Tl2TaNbO2Br8 (P1)

Tl2TaNbO2Br8 was modelled from TlNbOBr4 (C2) by replacing 50% of the Nb by Ta in an ordered pattern.

We optimised the atoms and lattice with plane-wave rev-vdW-DF2 in VASP. We then ran the hybrid HSE06 (VASP), SCAN+rVV10 (VASP) and r2SCAN+rVV10 (VASP) on the result.

Computing times, on virtual CPUs of a shared Intel Xeon server
Method | k-points | One run
rev-vdW-DF2 (VASP) | 4×4×4 | 3.8 min on 16 CPUs
SCAN+rVV10 (VASP) | 4×4×4 | 6.7 min on 6 CPUs
r2SCAN+rVV10 (VASP) | 4×4×4 | 7.7 min on 6 CPUs
HSE06 (VASP) | 2×2×2 | 5.1 min on 16 CPUs
HSEsol (VASP) | 2×2×2 | 4.7 min on 16 CPUs
One run is the wall time to compute the 14-atom cell from scratch, at fixed geometry with those k-points, plus any analysis of its bands, orbitals and charges, which differs between methods.

Spin-orbit coupling is left out of the properties listed below, though the crystal holds Tl. The formation energy's elemental references include the Br2 molecule. SCAN+rVV10 is the meta-GGA SCAN with nonlocal correlation for dispersion forces. SCAN+rVV10 typically makes a semiconductor's gap 0.8 eV too narrow.

The crystal is triclinic (P1). Its primitive cell in extended XYZ format, in Å:
14
Lattice="5.4399 3.7017 1.961 -0.0006 0 7.8454 2.2112 -7.3981 -3.9228" pbc="T T T"
O 1.106 -3.698 0.009
O 6.545 0.001 5.882
Br 5.356 -2.25 -0.038
Br 5.358 -2.262 3.889
Br 2.293 -1.447 5.842
Br 2.295 -1.434 1.933
Br 4.275 1.183 7.807
Br 4.269 1.195 3.893
Br 3.374 -4.88 -1.998
Br 3.383 -4.891 1.931
Ta 6.545 0.002 0.13
Nb 1.106 -3.699 2.094
Tl 5.442 3.694 9.796
Tl 7.648 -3.689 1.951

Nb has 4 Br at 2.56 to 2.58 and 2 O at 1.83 to 2.09 Å.

Band gap (eV): rev-vdW-DF2 gives 1.11, HSE06 gives 1.85, SCAN+rVV10 gives 1.40, r2SCAN+rVV10 gives 1.35
Formation energy (eV/atom): rev-vdW-DF2 gives −1.526
Volume per atom (Å³): rev-vdW-DF2 gives 27.14
Harmonic-mean hole mass (m_e): rev-vdW-DF2 gives 0.56, r2SCAN+rVV10 gives 0.58

In rev-vdW-DF2 the gap is direct in this ordered cell; the valence edge is mainly Br p and Tl s; the conduction edge is mainly Nb d.